Relaxed structures: Ga12Al4P4SiSb11

A second Si atom was put on Sb sites at different distances from the first, in Si-doped Ga3AlPSb3. All runs used one cell of 32 atoms, in which the atoms and the lattice relaxed.

Ga12Al4P4SiSb11 (Imm2), relaxed in r2SCAN:
{"group": "Imm2", "cell": {"a": 8.401, "b": 16.686, "c": 11.923}, "sites": [["Al", "4d", 0, 0.1236, 0.9846], ["Al", "4d", 0, 0.3744, 0.9847], ["Ga", "4c", 0.2341, 0.5, 0.7557], ["Ga", "4c", 0.2473, 0.5, 0.2684], ["Ga", "4d", 0, 0.1249, 0.5053], ["Ga", "4d", 0, 0.385, 0.4917], ["Ga", "8e", 0.2346, 0.2504, 0.7561], ["P", "2a", 0, 0, 0.8731], ["P", "2b", 0, 0.5, 0.8742], ["P", "4d", 0, 0.2495, 0.8741], ["Sb", "2a", 0, 0, 0.3743], ["Sb", "4d", 0, 0.2509, 0.376], ["Sb", "8e", 0.2465, 0.3771, 0.1275], ["Sb", "8e", 0.2475, 0.3751, 0.6222], ["Si", "2b", 0, 0.5, 0.3737]]}

Ga12Al4P4SiSb11 (Imm2), relaxed in PBEsol:
{"group": "Imm2", "cell": {"a": 8.375, "b": 16.625, "c": 11.882}, "sites": [["Al", "4d", 0, 0.1236, 0.9846], ["Al", "4d", 0, 0.3744, 0.9845], ["Ga", "4c", 0.2338, 0.5, 0.7558], ["Ga", "4c", 0.2478, 0.5, 0.2688], ["Ga", "4d", 0, 0.1249, 0.5053], ["Ga", "4d", 0, 0.3852, 0.4917], ["Ga", "8e", 0.2345, 0.2502, 0.7563], ["P", "2a", 0, 0, 0.8727], ["P", "2b", 0, 0.5, 0.8742], ["P", "4d", 0, 0.2494, 0.8741], ["Sb", "2a", 0, 0, 0.3739], ["Sb", "4d", 0, 0.251, 0.3759], ["Sb", "8e", 0.2463, 0.3773, 0.1277], ["Sb", "8e", 0.2475, 0.375, 0.6222], ["Si", "2b", 0, 0.5, 0.3732]]}

Ga12Al4P4SiSb11 (Imm2), relaxed in r2SCAN+rVV10:
{"group": "Imm2", "cell": {"a": 8.369, "b": 16.622, "c": 11.88}, "sites": [["Al", "4d", 0, 0.1237, 0.9845], ["Al", "4d", 0, 0.3744, 0.9844], ["Ga", "4c", 0.2341, 0.5, 0.7557], ["Ga", "4c", 0.2474, 0.5, 0.2684], ["Ga", "4d", 0, 0.1249, 0.5055], ["Ga", "4d", 0, 0.385, 0.4918], ["Ga", "8e", 0.2347, 0.2503, 0.7562], ["P", "2a", 0, 0, 0.8728], ["P", "2b", 0, 0.5, 0.8741], ["P", "4d", 0, 0.2495, 0.874], ["Sb", "2a", 0, 0, 0.3743], ["Sb", "4d", 0, 0.2509, 0.376], ["Sb", "8e", 0.2462, 0.3771, 0.1276], ["Sb", "8e", 0.2477, 0.3751, 0.6223], ["Si", "2b", 0, 0.5, 0.3736]]}

Ga6Al2P2SiSb5 (P1), close pair, relaxed in r2SCAN:
32
Lattice="0.0056 -8.3809 0.0009 8.2786 -4.1966 5.9369 -8.2619 4.1954 5.9126" pbc="T T T"
Al -0.006 -0.13 0.072
Sb 2.038 -4.191 1.462
Ga -2.05 -6.433 2.844
Ga 2.077 -6.44 2.86
Ga -2.059 -1.963 2.866
Ga 2.077 -1.964 2.88
Sb -4.171 -6.242 4.395
Sb -4.168 -2.125 4.409
Sb 4.142 -10.466 4.491
Sb 0.008 -6.306 4.474
Sb 4.149 -6.306 4.475
Sb 0.005 -2.078 4.48
Ga -4.102 0.011 5.855
Ga 0.182 -8.378 6.033
Ga 3.978 -8.382 6.039
Al -4.096 -4.189 6.115
Al 0.028 -4.192 6.124
Al 4.104 -4.2 6.13
Sb 6.244 -8.383 7.368
P -6.199 -4.206 7.375
P -2.036 -4.164 7.444
P 6.216 -4.214 7.39
Sb -2.038 -0.028 7.448
Si 2.07 -8.408 7.483
P 2.06 -4.17 7.463
Ga 2.058 -6.29 8.668
Ga -2.035 -6.14 8.808
Ga 1.92 -2.088 8.8
Ga -1.894 -2.244 8.939
Si 0.045 -2.047 10.344
Sb 0.049 -6.305 10.377
Ga 0.044 -4.03 11.63

Ga6Al2P2SiSb5 (P1), close pair, relaxed in PBEsol:
32
Lattice="0.0057 -8.3417 0.0025 8.2507 -4.1784 5.919 -8.2411 4.1748 5.9029" pbc="T T T"
Al -0.006 -0.132 0.078
Sb 2.027 -4.173 1.459
Ga -2.046 -6.405 2.837
Ga 2.069 -6.414 2.854
Ga -2.059 -1.957 2.861
Ga 2.071 -1.954 2.874
Sb -4.161 -6.208 4.381
Sb -4.163 -2.117 4.401
Sb 4.135 -10.416 4.479
Sb 0.005 -6.277 4.462
Sb 4.139 -6.277 4.456
Sb 0.002 -2.066 4.469
Ga -4.098 0.015 5.846
Ga 0.178 -8.337 6.03
Ga 3.952 -8.34 6.028
Al -4.087 -4.17 6.107
Al 0.027 -4.172 6.111
Al 4.089 -4.183 6.113
Sb 6.221 -8.348 7.344
P -6.186 -4.189 7.36
P 2.053 -4.151 7.448
P 6.195 -4.199 7.368
P -2.032 -4.144 7.429
Sb -2.039 -0.033 7.433
Si 2.063 -8.377 7.475
Ga 2.042 -6.26 8.646
Ga -2.03 -6.114 8.789
Ga 1.909 -2.09 8.778
Ga -1.892 -2.239 8.92
Si 0.047 -2.033 10.312
Sb 0.049 -6.279 10.357
Ga 0.029 -4.007 11.607

Ga6Al2P2SiSb5 (P1), close pair, relaxed in r2SCAN+rVV10:
32
Lattice="0.0077 -8.3507 0.0009 8.2476 -4.1836 5.9171 -8.23 4.1823 5.8916" pbc="T T T"
Al -0.006 -0.129 0.075
Sb 2.03 -4.178 1.459
Ga -2.039 -6.409 2.832
Ga 2.071 -6.419 2.85
Ga -2.051 -1.956 2.856
Ga 2.069 -1.958 2.87
Sb -4.152 -6.215 4.378
Sb -4.153 -2.117 4.393
Sb 4.129 -10.43 4.476
Sb 0.009 -6.282 4.459
Sb 4.135 -6.284 4.459
Sb 0.005 -2.07 4.465
Ga -4.086 0.013 5.833
Ga 3.966 -8.353 6.019
Ga 0.184 -8.348 6.013
Al -4.079 -4.172 6.096
Al 0.03 -4.177 6.103
Al 4.089 -4.187 6.11
Sb 6.225 -8.355 7.342
P -6.174 -4.19 7.349
P 2.054 -4.155 7.44
P 6.194 -4.201 7.365
P -2.027 -4.147 7.419
Sb -2.032 -0.028 7.423
Si 2.065 -8.38 7.461
Ga 2.051 -6.267 8.638
Ga -2.024 -6.119 8.777
Ga 1.916 -2.084 8.769
Ga -1.885 -2.236 8.907
Sb 0.052 -6.284 10.342
Si 0.048 -2.035 10.307
Ga 0.048 -4.014 11.587

Ga6Al2P2SiSb5 (Amm2), far pair, relaxed in r2SCAN:
{"group": "Amm2", "cell": {"a": 8.281, "b": 8.333, "c": 11.892}, "sites": [["Al", "4c", 0.2516, 0, 0.0155], ["Ga", "4c", 0.2707, 0, 0.5058], ["Ga", "4d", 0, 0.2338, 0.2446], ["Ga", "4e", 0.5, 0.2488, 0.7332], ["P", "2a", 0, 0, 0.1255], ["P", "2b", 0.5, 0, 0.1267], ["Sb", "2a", 0, 0, 0.6226], ["Sb", "8f", 0.2545, 0.2496, 0.375], ["Si", "2b", 0.5, 0, 0.627]]}

Ga6Al2P2SiSb5 (Amm2), far pair, relaxed in PBEsol:
{"group": "Amm2", "cell": {"a": 8.247, "b": 8.306, "c": 11.859}, "sites": [["Al", "4c", 0.2516, 0, 0.0156], ["Ga", "4c", 0.2711, 0, 0.5057], ["Ga", "4d", 0, 0.2339, 0.2443], ["Ga", "4e", 0.5, 0.2493, 0.733], ["P", "2a", 0, 0, 0.1256], ["P", "2b", 0.5, 0, 0.1272], ["Sb", "2a", 0, 0, 0.6222], ["Sb", "8f", 0.2547, 0.2497, 0.375], ["Si", "2b", 0.5, 0, 0.6277]]}

Ga6Al2P2SiSb5 (Amm2), far pair, relaxed in r2SCAN+rVV10:
{"group": "Amm2", "cell": {"a": 8.249, "b": 8.302, "c": 11.853}, "sites": [["Al", "4c", 0.2516, 0, 0.0155], ["Ga", "4c", 0.2708, 0, 0.5057], ["Ga", "4d", 0, 0.2338, 0.2445], ["Ga", "4e", 0.5, 0.249, 0.7332], ["P", "2a", 0, 0, 0.1255], ["P", "2b", 0.5, 0, 0.1269], ["Sb", "2a", 0, 0, 0.6225], ["Sb", "8f", 0.2545, 0.2497, 0.375], ["Si", "2b", 0.5, 0, 0.6273]]}
